Relaxed structures: Mg6SnSiNF

A uniaxial stress strained Mg6SnSiNF along [111]. Positive strain is tensile. The atoms and the rest of the lattice relaxed, so that the only stress is the imposed one.

Mg6SnSiNF (F-43m), unstable to distortion according to a learned potential, relaxed in LDA+SOC (our DFT code):
{"group": "F-43m", "cell": {"a": 8.583}, "sites": [["F", "4b", 0, 0, 0.5], ["Mg", "24f", 0, 0, 0.2411], ["N", "4a", 0, 0, 0], ["Si", "4c", 0.25, 0.25, 0.25], ["Sn", "4d", 0.25, 0.25, 0.75]]}

Mg6SnSiNF (F-43m), unstable to distortion according to a learned potential, relaxed in revTPSS (VASP):
{"group": "F-43m", "cell": {"a": 8.71}, "sites": [["F", "4b", 0, 0, 0.5], ["Mg", "24f", 0, 0, 0.241], ["N", "4a", 0, 0, 0], ["Si", "4c", 0.25, 0.25, 0.25], ["Sn", "4d", 0.25, 0.25, 0.75]]}

Mg6SnSiNF (F-43m), unstable to distortion according to a learned potential, relaxed in optB88-vdW (SIESTA):
{"group": "F-43m", "cell": {"a": 8.799}, "sites": [["F", "4b", 0, 0, 0.5], ["Mg", "24f", 0, 0, 0.241], ["N", "4a", 0, 0, 0], ["Si", "4d", 0.25, 0.25, 0.75], ["Sn", "4c", 0.25, 0.25, 0.25]]}

Mg6SnSiNF (F-43m), -0.8% uniaxial strain along [111], relaxed in r2SCAN (our DFT code):
{"group": "R3m", "cell": {"a": 6.155, "c": 14.928}, "sites": [["F", "3a", 0, 0, 0.5004], ["Mg", "9b", 0.0132, 0.5066, 0.7469], ["Mg", "9b", 0.1733, 0.3467, 0.5862], ["N", "3a", 0, 0, 0], ["Si", "3a", 0, 0, 0.7499], ["Sn", "3a", 0, 0, 0.2503]]}

Mg6SnSiNF (F-43m), -0.8% uniaxial strain along [111], relaxed in PBEsol (Quantum ESPRESSO):
{"group": "R3m", "cell": {"a": 6.158, "c": 14.933}, "sites": [["F", "3a", 0, 0, 0.5003], ["Mg", "9b", 0.0126, 0.5063, 0.7471], ["Mg", "9b", 0.173, 0.3461, 0.5861], ["N", "3a", 0, 0, 0], ["Si", "3a", 0, 0, 0.7499], ["Sn", "3a", 0, 0, 0.2503]]}

Mg6SnSiNF (F-43m), -0.8% uniaxial strain along [111], relaxed in LDA+SOC (our DFT code):
{"group": "R3m", "cell": {"a": 6.081, "c": 14.747}, "sites": [["F", "3a", 0, 0, 0.4997], ["Mg", "9b", 0.0123, 0.5061, 0.7474], ["Mg", "9b", 0.1728, 0.3455, 0.5861], ["N", "3a", 0, 0, 0], ["Si", "3a", 0, 0, 0.2502], ["Sn", "3a", 0, 0, 0.7497]]}

Mg6SnSiNF (F-43m), -0.8% uniaxial strain along [111], relaxed in vdW-DF3-opt1 (Quantum ESPRESSO):
{"group": "R3m", "cell": {"a": 6.155, "c": 14.925}, "sites": [["F", "3a", 0, 0, 0.5004], ["Mg", "9b", 0.0124, 0.5062, 0.7471], ["Mg", "9b", 0.1729, 0.3459, 0.586], ["N", "3a", 0, 0, 0], ["Si", "3a", 0, 0, 0.7499], ["Sn", "3a", 0, 0, 0.2503]]}

Mg6SnSiNF (F-43m), -0.8% uniaxial strain along [111], relaxed in revTPSS (VASP):
{"group": "R3m", "cell": {"a": 6.17, "c": 14.965}, "sites": [["F", "3a", 0, 0, 0.5003], ["Mg", "9b", 0.0123, 0.5062, 0.7472], ["Mg", "9b", 0.1729, 0.3458, 0.586], ["N", "3a", 0, 0, 0], ["Si", "3a", 0, 0, 0.7499], ["Sn", "3a", 0, 0, 0.2503]]}

Mg6SnSiNF (F-43m), -0.8% uniaxial strain along [111], relaxed in HSE06 (our DFT code):
{"group": "R3m", "cell": {"a": 6.157, "c": 14.934}, "sites": [["F", "3a", 0, 0, 0.4995], ["Mg", "9b", 0.0135, 0.5068, 0.7471], ["Mg", "9b", 0.1733, 0.3467, 0.5864], ["N", "3a", 0, 0, 0], ["Si", "3a", 0, 0, 0.25], ["Sn", "3a", 0, 0, 0.7497]]}

Mg6SnSiNF (F-43m), -0.8% uniaxial strain along [111], relaxed in optB88-vdW (SIESTA):
{"group": "R3m", "cell": {"a": 6.233, "c": 15.12}, "sites": [["F", "3a", 0, 0, 0.4991], ["Mg", "9b", 0.0125, 0.5062, 0.7475], ["Mg", "9b", 0.1728, 0.3456, 0.5862], ["N", "3a", 0, 0, 0.0001], ["Si", "3a", 0, 0, 0.25], ["Sn", "3a", 0, 0, 0.7496]]}

Mg6SnSiNF (F-43m), -1.6% uniaxial strain along [111], relaxed in r2SCAN (our DFT code):
{"group": "R3m", "cell": {"a": 6.166, "c": 14.807}, "sites": [["F", "3a", 0, 0, 0.4994], ["Mg", "9b", 0.0137, 0.5069, 0.7474], ["Mg", "9b", 0.1734, 0.3469, 0.5862], ["N", "3a", 0, 0, 0], ["Si", "3a", 0, 0, 0.2503], ["Sn", "3a", 0, 0, 0.7493]]}

Mg6SnSiNF (F-43m), -1.6% uniaxial strain along [111], relaxed in PBEsol (Quantum ESPRESSO):
{"group": "R3m", "cell": {"a": 6.171, "c": 14.813}, "sites": [["F", "3a", 0, 0, 0.5005], ["Mg", "9b", 0.0129, 0.5065, 0.7473], ["Mg", "9b", 0.1732, 0.3464, 0.5858], ["N", "3a", 0, 0, 0], ["Si", "3a", 0, 0, 0.7497], ["Sn", "3a", 0, 0, 0.2506]]}

Mg6SnSiNF (F-43m), -1.6% uniaxial strain along [111], relaxed in LDA+SOC (our DFT code):
{"group": "R3m", "cell": {"a": 6.094, "c": 14.628}, "sites": [["F", "3a", 0, 0, 0.4995], ["Mg", "9b", 0.0126, 0.5063, 0.7476], ["Mg", "9b", 0.1729, 0.3458, 0.5859], ["N", "3a", 0, 0, 0], ["Si", "3a", 0, 0, 0.2504], ["Sn", "3a", 0, 0, 0.7493]]}

Mg6SnSiNF (F-43m), -1.6% uniaxial strain along [111], relaxed in vdW-DF3-opt1 (Quantum ESPRESSO):
{"group": "R3m", "cell": {"a": 6.168, "c": 14.805}, "sites": [["F", "3a", 0, 0, 0.4994], ["Mg", "9b", 0.013, 0.5065, 0.7476], ["Mg", "9b", 0.173, 0.3461, 0.586], ["N", "3a", 0, 0, 0], ["Si", "3a", 0, 0, 0.2503], ["Sn", "3a", 0, 0, 0.7493]]}

Mg6SnSiNF (F-43m), -1.6% uniaxial strain along [111], relaxed in revTPSS (VASP):
{"group": "R3m", "cell": {"a": 6.183, "c": 14.844}, "sites": [["F", "3a", 0, 0, 0.4995], ["Mg", "9b", 0.0128, 0.5064, 0.7476], ["Mg", "9b", 0.173, 0.346, 0.586], ["N", "3a", 0, 0, 0], ["Si", "3a", 0, 0, 0.2503], ["Sn", "3a", 0, 0, 0.7494]]}

Mg6SnSiNF (F-43m), -1.6% uniaxial strain along [111], relaxed in HSE06 (our DFT code):
{"group": "R3m", "cell": {"a": 6.169, "c": 14.814}, "sites": [["F", "3a", 0, 0, 0.4992], ["Mg", "9b", 0.0139, 0.507, 0.7475], ["Mg", "9b", 0.1735, 0.347, 0.5863], ["N", "3a", 0, 0, 0], ["Si", "3a", 0, 0, 0.2502], ["Sn", "3a", 0, 0, 0.7493]]}

Mg6SnSiNF (F-43m), -1.6% uniaxial strain along [111], relaxed in optB88-vdW (SIESTA):
{"group": "R3m", "cell": {"a": 6.246, "c": 14.998}, "sites": [["F", "3a", 0, 0, 0.4988], ["Mg", "9b", 0.013, 0.5065, 0.7479], ["Mg", "9b", 0.1729, 0.3458, 0.5861], ["N", "3a", 0, 0, 0.0001], ["Si", "3a", 0, 0, 0.25], ["Sn", "3a", 0, 0, 0.7493]]}

Mg6SnSiNF (F-43m), -2.4% uniaxial strain along [111], relaxed in r2SCAN (our DFT code):
{"group": "R3m", "cell": {"a": 6.178, "c": 14.687}, "sites": [["F", "3a", 0, 0, 0.4991], ["Mg", "9b", 0.0141, 0.507, 0.7477], ["Mg", "9b", 0.1736, 0.3472, 0.586], ["N", "3a", 0, 0, 0.0001], ["Si", "3a", 0, 0, 0.2505], ["Sn", "3a", 0, 0, 0.749]]}

Mg6SnSiNF (F-43m), -2.4% uniaxial strain along [111], relaxed in PBEsol (Quantum ESPRESSO):
{"group": "R3m", "cell": {"a": 6.183, "c": 14.692}, "sites": [["F", "3a", 0, 0, 0.5007], ["Mg", "9b", 0.0132, 0.5066, 0.7475], ["Mg", "9b", 0.1734, 0.3468, 0.5855], ["N", "3a", 0, 0, 0], ["Si", "3a", 0, 0, 0.7495], ["Sn", "3a", 0, 0, 0.251]]}

Mg6SnSiNF (F-43m), -2.4% uniaxial strain along [111], relaxed in LDA+SOC (our DFT code):
{"group": "R3m", "cell": {"a": 6.107, "c": 14.509}, "sites": [["F", "3a", 0, 0, 0.4993], ["Mg", "9b", 0.013, 0.5065, 0.7479], ["Mg", "9b", 0.1731, 0.3461, 0.5858], ["N", "3a", 0, 0, 0.0001], ["Si", "3a", 0, 0, 0.2506], ["Sn", "3a", 0, 0, 0.749]]}

Mg6SnSiNF (F-43m), -2.4% uniaxial strain along [111], relaxed in vdW-DF3-opt1 (Quantum ESPRESSO):
{"group": "R3m", "cell": {"a": 6.181, "c": 14.684}, "sites": [["F", "3a", 0, 0, 0.4992], ["Mg", "9b", 0.0134, 0.5067, 0.748], ["Mg", "9b", 0.1732, 0.3464, 0.5858], ["N", "3a", 0, 0, 0], ["Si", "3a", 0, 0, 0.2505], ["Sn", "3a", 0, 0, 0.749]]}

Mg6SnSiNF (F-43m), -2.4% uniaxial strain along [111], relaxed in revTPSS (VASP):
{"group": "R3m", "cell": {"a": 6.195, "c": 14.723}, "sites": [["F", "3a", 0, 0, 0.4992], ["Mg", "9b", 0.0132, 0.5066, 0.7479], ["Mg", "9b", 0.1731, 0.3463, 0.5858], ["N", "3a", 0, 0, 0], ["Si", "3a", 0, 0, 0.2505], ["Sn", "3a", 0, 0, 0.749]]}

Mg6SnSiNF (F-43m), -2.4% uniaxial strain along [111], relaxed in HSE06 (our DFT code):
{"group": "R3m", "cell": {"a": 6.181, "c": 14.693}, "sites": [["F", "3a", 0, 0, 0.499], ["Mg", "9b", 0.0143, 0.5071, 0.7478], ["Mg", "9b", 0.1736, 0.3473, 0.5861], ["N", "3a", 0, 0, 0.0001], ["Si", "3a", 0, 0, 0.2504], ["Sn", "3a", 0, 0, 0.749]]}

Mg6SnSiNF (F-43m), -2.4% uniaxial strain along [111], relaxed in optB88-vdW (SIESTA):
{"group": "R3m", "cell": {"a": 6.26, "c": 14.876}, "sites": [["F", "3a", 0, 0, 0.499], ["Mg", "9b", 0.0133, 0.5067, 0.7481], ["Mg", "9b", 0.1731, 0.3461, 0.5858], ["N", "3a", 0, 0, 0], ["Si", "3a", 0, 0, 0.2502], ["Sn", "3a", 0, 0, 0.7489]]}

Mg6SnSiNF (F-43m), -2.4% uniaxial strain along [111], other dimensions held, relaxed in r2SCAN (our DFT code):
{"group": "R3m", "cell": {"a": 6.143, "c": 14.687}, "sites": [["F", "3a", 0, 0, 0.4994], ["Mg", "9b", 0.0134, 0.5067, 0.7476], ["Mg", "9b", 0.1733, 0.3466, 0.586], ["N", "3a", 0, 0, 0], ["Si", "3a", 0, 0, 0.2504], ["Sn", "3a", 0, 0, 0.7492]]}

Mg6SnSiNF (F-43m), -2.4% uniaxial strain along [111], other dimensions held, relaxed in PBEsol (Quantum ESPRESSO):
{"group": "R3m", "cell": {"a": 6.146, "c": 14.692}, "sites": [["F", "3a", 0, 0, 0.4995], ["Mg", "9b", 0.0128, 0.5064, 0.7477], ["Mg", "9b", 0.173, 0.346, 0.5859], ["N", "3a", 0, 0, 0], ["Si", "3a", 0, 0, 0.2505], ["Sn", "3a", 0, 0, 0.7492]]}

Mg6SnSiNF (F-43m), -2.4% uniaxial strain along [111], other dimensions held, relaxed in LDA+SOC (our DFT code):
{"group": "R3m", "cell": {"a": 6.069, "c": 14.509}, "sites": [["F", "3a", 0, 0, 0.4996], ["Mg", "9b", 0.0123, 0.5062, 0.7478], ["Mg", "9b", 0.1728, 0.3455, 0.5858], ["N", "3a", 0, 0, 0], ["Si", "3a", 0, 0, 0.2505], ["Sn", "3a", 0, 0, 0.7492]]}

Mg6SnSiNF (F-43m), -2.4% uniaxial strain along [111], other dimensions held, relaxed in vdW-DF3-opt1 (Quantum ESPRESSO):
{"group": "R3m", "cell": {"a": 6.142, "c": 14.684}, "sites": [["F", "3a", 0, 0, 0.5005], ["Mg", "9b", 0.0124, 0.5062, 0.7475], ["Mg", "9b", 0.173, 0.346, 0.5855], ["N", "3a", 0, 0, 0], ["Si", "3a", 0, 0, 0.7496], ["Sn", "3a", 0, 0, 0.2508]]}

Mg6SnSiNF (F-43m), -2.4% uniaxial strain along [111], other dimensions held, relaxed in revTPSS (VASP):
{"group": "R3m", "cell": {"a": 6.159, "c": 14.723}, "sites": [["F", "3a", 0, 0, 0.4996], ["Mg", "9b", 0.0125, 0.5063, 0.7478], ["Mg", "9b", 0.1729, 0.3457, 0.5858], ["N", "3a", 0, 0, 0], ["Si", "3a", 0, 0, 0.2505], ["Sn", "3a", 0, 0, 0.7492]]}

Mg6SnSiNF (F-43m), -2.4% uniaxial strain along [111], other dimensions held, relaxed in HSE06 (our DFT code):
{"group": "R3m", "cell": {"a": 6.146, "c": 14.693}, "sites": [["F", "3a", 0, 0, 0.5008], ["Mg", "9b", 0.0133, 0.5067, 0.7473], ["Mg", "9b", 0.1735, 0.3469, 0.5857], ["N", "3a", 0, 0, 0], ["Si", "3a", 0, 0, 0.7497], ["Sn", "3a", 0, 0, 0.2508]]}

Mg6SnSiNF (F-43m), -2.4% uniaxial strain along [111], other dimensions held, relaxed in optB88-vdW (SIESTA):
{"group": "R3m", "cell": {"a": 6.222, "c": 14.876}, "sites": [["F", "3a", 0, 0, 0.5006], ["Mg", "9b", 0.0122, 0.5061, 0.7476], ["Mg", "9b", 0.173, 0.346, 0.5854], ["N", "3a", 0, 0, 0], ["Si", "3a", 0, 0, 0.7497], ["Sn", "3a", 0, 0, 0.2508]]}
